Relaxed structures: CdZnSi2As4

In CdZnSi2As4, one Cd atom in 5 was replaced by Ag or Tl. All runs used one cell of 40 atoms, in which the atoms and the lattice relaxed.

Ag substituting for Cd in CdZnSi2As4 (I-4), 1 in 5, relaxed in r2SCAN:
{"group": "I-4", "cell": {"a": 12.863, "c": 10.921}, "sites": [["Ag", "2a", 0, 0, 0], ["As", "8g", 0.0369, 0.3508, 0.8699], ["As", "8g", 0.0482, 0.8395, 0.1231], ["As", "8g", 0.0511, 0.8633, 0.6311], ["As", "8g", 0.0617, 0.3482, 0.3692], ["As", "8g", 0.2382, 0.75, 0.8689], ["Cd", "8g", 0.1003, 0.7005, 0.501], ["Si", "2b", 0, 0, 0.5], ["Si", "2d", 0, 0.5, 0.75], ["Si", "8g", 0.0989, 0.1997, 0.2474], ["Si", "8g", 0.101, 0.6992, 0.9999], ["Zn", "2c", 0, 0.5, 0.25], ["Zn", "8g", 0.0996, 0.1973, 0.753]]}

Ag substituting for Cd in CdZnSi2As4 (I-4), 1 in 5, relaxed in PBEsol:
{"group": "I-4", "cell": {"a": 12.793, "c": 10.922}, "sites": [["Ag", "2a", 0, 0, 0], ["As", "8g", 0.038, 0.35, 0.8698], ["As", "8g", 0.0485, 0.8414, 0.1231], ["As", "8g", 0.0506, 0.8621, 0.6309], ["As", "8g", 0.0608, 0.3489, 0.3695], ["As", "8g", 0.2391, 0.7497, 0.869], ["Cd", "8g", 0.1003, 0.7003, 0.501], ["Si", "2b", 0, 0, 0.5], ["Si", "2d", 0, 0.5, 0.75], ["Si", "8g", 0.0986, 0.1996, 0.2476], ["Si", "8g", 0.1009, 0.6996, 0.0001], ["Zn", "2c", 0, 0.5, 0.25], ["Zn", "8g", 0.0999, 0.1973, 0.7526]]}

Tl substituting for Cd in CdZnSi2As4 (I-4), 1 in 5, relaxed in r2SCAN:
{"group": "I-4", "cell": {"a": 12.923, "c": 11.009}, "sites": [["As", "8g", 0.0382, 0.3512, 0.8698], ["As", "8g", 0.051, 0.863, 0.6296], ["As", "8g", 0.051, 0.8318, 0.1353], ["As", "8g", 0.0624, 0.3494, 0.3706], ["As", "8g", 0.2367, 0.7511, 0.8706], ["Cd", "8g", 0.1002, 0.7006, 0.4996], ["Si", "2b", 0, 0, 0.5], ["Si", "2d", 0, 0.5, 0.75], ["Si", "8g", 0.0994, 0.6986, 0.9988], ["Si", "8g", 0.101, 0.2007, 0.2517], ["Tl", "2a", 0, 0, 0], ["Zn", "2c", 0, 0.5, 0.25], ["Zn", "8g", 0.0994, 0.202, 0.7479]]}

Tl substituting for Cd in CdZnSi2As4 (I-4), 1 in 5, relaxed in PBEsol:
{"group": "I-4", "cell": {"a": 12.853, "c": 11.013}, "sites": [["As", "8g", 0.0391, 0.3507, 0.8701], ["As", "8g", 0.0502, 0.8617, 0.6292], ["As", "8g", 0.0517, 0.8335, 0.1349], ["As", "8g", 0.0619, 0.3503, 0.3701], ["As", "8g", 0.2384, 0.7504, 0.8704], ["Cd", "8g", 0.0997, 0.7001, 0.4994], ["Si", "2b", 0, 0, 0.5], ["Si", "2d", 0, 0.5, 0.75], ["Si", "8g", 0.0999, 0.6988, 0.9983], ["Si", "8g", 0.1016, 0.2004, 0.2518], ["Tl", "2a", 0, 0, 0], ["Zn", "2c", 0, 0.5, 0.25], ["Zn", "8g", 0.0989, 0.2021, 0.7482]]}
